Relaxed structures: Rb3NiO2

The outermost plane of Rb on both faces of a (100) film of Rb3NiO2 was replaced by Na, K or Cs. The film has 18 atoms in its cell. They relaxed, at the in-plane lattice that an earlier step gave it.

A (100) film of Rb3NiO2, about 9 Å thick, spin-polarized, relaxed in PBEsol:
18
Lattice="6.2288 0 0 0 7.251 0 0 0 21.695" pbc="T T F"
O 4.456 3.625 7.225
Rb 5.575 0 7.319
Rb 2.657 1.872 7.757
Rb 2.657 5.379 7.757
Ni 5.907 3.625 8.106
O 1.103 3.625 9.104
O 4.115 0 9.417
Ni 3.114 0 10.848
Rb 0 1.702 10.848
Rb 3.114 3.625 10.848
Rb 0 5.549 10.848
O 2.113 0 12.278
O 5.126 3.625 12.591
Ni 0.321 3.625 13.589
Rb 3.572 1.872 13.938
Rb 3.572 5.379 13.938
Rb 0.654 0 14.376
O 1.773 3.625 14.47

A (100) film of Rb3NiO2, about 9 Å thick, with Na for the outermost Rb, spin-polarized, relaxed in PBEsol:
18
Lattice="6.2288 0 0 0 7.251 0 0 0 20.2366" pbc="T T F"
O 4.372 3.625 6.652
Rb 2.582 1.826 6.939
Rb 2.582 5.425 6.939
Na 5.475 0 7.047
Ni 5.854 3.625 7.444
O 1.089 3.625 8.366
O 4.065 0 8.669
Ni 3.114 0 10.118
Rb 0 1.705 10.118
Rb 3.114 3.625 10.118
Rb 0 5.546 10.118
O 2.164 0 11.567
O 5.14 3.625 11.87
Ni 0.374 3.625 12.793
Na 0.754 0 13.19
Rb 3.647 1.826 13.297
Rb 3.647 5.425 13.297
O 1.857 3.625 13.585

A (100) film of Rb3NiO2, about 9 Å thick, with K for the outermost Rb, spin-polarized, relaxed in PBEsol:
18
Lattice="6.2288 0 0 0 7.251 0 0 0 20.2366" pbc="T T F"
O 4.45 3.625 6.516
K 5.564 0 6.757
Rb 2.658 1.863 7.003
Rb 2.658 5.388 7.003
Ni 5.912 3.625 7.376
O 1.113 3.625 8.366
O 4.118 0 8.69
Ni 3.114 0 10.118
Rb 0 1.711 10.118
Rb 3.114 3.625 10.118
Rb 0 5.54 10.118
O 2.111 0 11.547
O 5.115 3.625 11.871
Ni 0.317 3.625 12.861
Rb 3.571 1.863 13.233
Rb 3.571 5.388 13.233
K 0.665 0 13.479
O 1.779 3.625 13.721

A (100) film of Rb3NiO2, about 9 Å thick, with Cs for the outermost Rb, spin-polarized, relaxed in PBEsol:
18
Lattice="6.2288 0 0 0 7.251 0 0 0 20.2366" pbc="T T F"
O 4.473 3.625 6.448
Cs 5.667 0 6.583
Rb 2.682 1.881 7.045
Rb 2.682 5.37 7.045
Ni 5.917 3.625 7.355
O 1.112 3.625 8.363
O 4.135 0 8.684
Ni 3.114 0 10.118
Rb 0 1.714 10.118
Rb 3.114 3.625 10.118
Rb 0 5.537 10.118
O 2.094 0 11.552
O 5.117 3.625 11.873
Ni 0.312 3.625 12.881
Rb 3.547 1.881 13.192
Rb 3.547 5.37 13.192
Cs 0.562 0 13.653
O 1.756 3.625 13.789
